Relaxed structures: Mg

One point defect at a time was put into pure Mg: Mg vacancy (site 1 of 2); Mg vacancy (site 2 of 2). The perfect cell has 27 atoms. Its lattice was held, and the atoms relaxed.

A neutral Mg vacancy (site 1 of 2) in Mg (R-3m), 27-atom cell, relaxed in PBE (VASP):
{"group": "C2/m", "cell": {"a": 15.773, "b": 9.551, "c": 10.743, "beta": 130.12}, "sites": [["Mg", "4g", 0, 0.3308, 0], ["Mg", "4i", 0.0376, 0, 0.7435], ["Mg", "4i", 0.1305, 0.5, 0.5938], ["Mg", "4i", 0.1672, 0.5, 0.3333], ["Mg", "4i", 0.2049, 0.5, 0.0735], ["Mg", "8j", 0.0374, 0.3325, 0.7418], ["Mg", "8j", 0.1294, 0.1667, 0.5925], ["Mg", "8j", 0.1652, 0.1659, 0.3314], ["Mg", "8j", 0.2019, 0.1647, 0.0729]]}

A neutral Mg vacancy (site 2 of 2) in Mg (R-3m), 27-atom cell, relaxed in PBE (VASP):
26
Lattice="4.7754 -0.919 -7.8326 4.7754 0.919 7.8326 4.7754 -8.2713 0" pbc="T T T"
Mg 4.775 -0.921 -7.815
Mg 7.973 -8.281 -5.198
Mg 6.371 -5.512 -5.214
Mg 4.775 -2.728 -5.19
Mg 7.972 -6.455 -2.623
Mg 11.129 -6.455 -2.623
Mg 6.362 -3.658 -2.607
Mg 9.551 -3.68 -2.623
Mg 7.929 -0.924 -2.615
Mg 6.37 -5.516 -0.004
Mg 9.551 -5.522 -0.008
Mg 12.732 -5.516 -0.004
Mg 1.595 -2.752 -0.001
Mg 7.956 -2.752 -0.001
Mg 4.775 -2.74 -0.018
Mg 3.196 -0.007 -0.022
Mg 6.355 -0.007 -0.022
Mg 6.353 -7.362 2.635
Mg 9.551 -7.356 2.612
Mg 4.775 -4.598 2.611
Mg 7.955 -4.593 2.619
Mg 3.178 -1.83 2.612
Mg 6.373 -1.83 2.612
Mg 9.551 -5.515 5.223
Mg 7.965 -2.739 5.226
Mg 6.397 -0.005 5.218
